Relaxed structures: USi3

The amount of Hf in USi3 was varied, by putting it in place of one U atom in cells of 32 and 16 atoms. In each cell the atoms and the lattice relaxed.

USi3 (Pm-3m), relaxed in r2SCAN+SOC (our DFT code):
{"group": "Pm-3m", "cell": {"a": 4.008}, "sites": [["Si", "3c", 0, 0.5, 0.5], ["U", "1a", 0, 0, 0]]}

USi3 (Pm-3m), relaxed in mBEEF (VASP):
{"group": "Pm-3m", "cell": {"a": 3.947}, "sites": [["Si", "3c", 0, 0.5, 0.5], ["U", "1a", 0, 0, 0]]}

USi3 (Pm-3m), relaxed in HSEsol (our DFT code):
{"group": "Pm-3m", "cell": {"a": 3.964}, "sites": [["Si", "3c", 0, 0.5, 0.5], ["U", "1a", 0, 0, 0]]}

Hf substituting for U in USi3 (Pm-3m), 12.5% Hf, relaxed in r2SCAN (our DFT code):
{"group": "Pm-3m", "cell": {"a": 7.994}, "sites": [["Hf", "1a", 0, 0, 0], ["Si", "12i", 0, 0.248, 0.248], ["Si", "12j", 0.2504, 0.2504, 0.5], ["U", "1b", 0.5, 0.5, 0.5], ["U", "3c", 0, 0.5, 0.5], ["U", "3d", 0, 0, 0.5]]}

Hf substituting for U in USi3 (Pm-3m), 12.5% Hf, relaxed in PBEsol (our DFT code):
{"group": "Pm-3m", "cell": {"a": 7.953}, "sites": [["Hf", "1a", 0, 0, 0], ["Si", "12i", 0, 0.2483, 0.2483], ["Si", "12j", 0.2504, 0.2504, 0.5], ["U", "1b", 0.5, 0.5, 0.5], ["U", "3c", 0, 0.5, 0.5], ["U", "3d", 0, 0, 0.5]]}

Hf substituting for U in USi3 (Pm-3m), 12.5% Hf, relaxed in LDA+SOC (our DFT code):
{"group": "Pm-3m", "cell": {"a": 7.919}, "sites": [["Hf", "1a", 0, 0, 0], ["Si", "12i", 0, 0.2479, 0.2479], ["Si", "12j", 0.2504, 0.2504, 0.5], ["U", "1b", 0.5, 0.5, 0.5], ["U", "3c", 0, 0.5, 0.5], ["U", "3d", 0, 0, 0.5]]}

Hf substituting for U in USi3 (Pm-3m), 12.5% Hf, relaxed in r2SCAN+SOC (our DFT code):
{"group": "Pm-3m", "cell": {"a": 7.997}, "sites": [["Hf", "1a", 0, 0, 0], ["Si", "12i", 0, 0.2478, 0.2478], ["Si", "12j", 0.2504, 0.2504, 0.5], ["U", "1b", 0.5, 0.5, 0.5], ["U", "3c", 0, 0.5, 0.5], ["U", "3d", 0, 0, 0.5]]}

Hf substituting for U in USi3 (Pm-3m), 12.5% Hf, relaxed in mBEEF (VASP):
{"group": "Pm-3m", "cell": {"a": 7.883}, "sites": [["Hf", "1a", 0, 0, 0], ["Si", "12i", 0, 0.249, 0.249], ["Si", "12j", 0.2507, 0.2507, 0.5], ["U", "1b", 0.5, 0.5, 0.5], ["U", "3c", 0, 0.5, 0.5], ["U", "3d", 0, 0, 0.5]]}

Hf substituting for U in USi3 (Pm-3m), 12.5% Hf, relaxed in HSE06 (our DFT code):
{"group": "Pm-3m", "cell": {"a": 7.963}, "sites": [["Hf", "1a", 0, 0, 0], ["Si", "12i", 0, 0.2483, 0.2483], ["Si", "12j", 0.2503, 0.2503, 0.5], ["U", "1b", 0.5, 0.5, 0.5], ["U", "3c", 0, 0.5, 0.5], ["U", "3d", 0, 0, 0.5]]}

Hf substituting for U in USi3 (Pm-3m), 12.5% Hf, relaxed in HSEsol (our DFT code):
{"group": "Pm-3m", "cell": {"a": 7.915}, "sites": [["Hf", "1a", 0, 0, 0], ["Si", "12i", 0, 0.2484, 0.2484], ["Si", "12j", 0.2503, 0.2503, 0.5], ["U", "1b", 0.5, 0.5, 0.5], ["U", "3c", 0, 0.5, 0.5], ["U", "3d", 0, 0, 0.5]]}

Hf substituting for U in USi3 (Pm-3m), 25% Hf, relaxed in r2SCAN (our DFT code):
{"group": "Im-3m", "cell": {"a": 7.973}, "sites": [["Hf", "2a", 0, 0, 0], ["Si", "24h", 0, 0.2475, 0.2475], ["U", "6b", 0, 0, 0.5]]}

Hf substituting for U in USi3 (Pm-3m), 25% Hf, relaxed in PBEsol (our DFT code):
{"group": "Im-3m", "cell": {"a": 7.935}, "sites": [["Hf", "2a", 0, 0, 0], ["Si", "24h", 0, 0.2477, 0.2477], ["U", "6b", 0, 0, 0.5]]}

Hf substituting for U in USi3 (Pm-3m), 25% Hf, relaxed in LDA+SOC (our DFT code):
{"group": "Im-3m", "cell": {"a": 7.899}, "sites": [["Hf", "2a", 0, 0, 0], ["Si", "24h", 0, 0.2473, 0.2473], ["U", "6b", 0, 0, 0.5]]}

Hf substituting for U in USi3 (Pm-3m), 25% Hf, relaxed in r2SCAN+SOC (our DFT code):
{"group": "Im-3m", "cell": {"a": 7.976}, "sites": [["Hf", "2a", 0, 0, 0], ["Si", "24h", 0, 0.2472, 0.2472], ["U", "6b", 0, 0, 0.5]]}

Hf substituting for U in USi3 (Pm-3m), 25% Hf, relaxed in mBEEF (VASP):
{"group": "Im-3m", "cell": {"a": 7.872}, "sites": [["Hf", "2a", 0, 0, 0], ["Si", "24h", 0, 0.2481, 0.2481], ["U", "6b", 0, 0, 0.5]]}

Hf substituting for U in USi3 (Pm-3m), 25% Hf, relaxed in HSE06 (our DFT code):
{"group": "Im-3m", "cell": {"a": 7.944}, "sites": [["Hf", "2a", 0, 0, 0], ["Si", "24h", 0, 0.2482, 0.2482], ["U", "6b", 0, 0, 0.5]]}

Hf substituting for U in USi3 (Pm-3m), 25% Hf, relaxed in HSEsol (our DFT code):
{"group": "Im-3m", "cell": {"a": 7.897}, "sites": [["Hf", "2a", 0, 0, 0], ["Si", "24h", 0, 0.2481, 0.2481], ["U", "6b", 0, 0, 0.5]]}
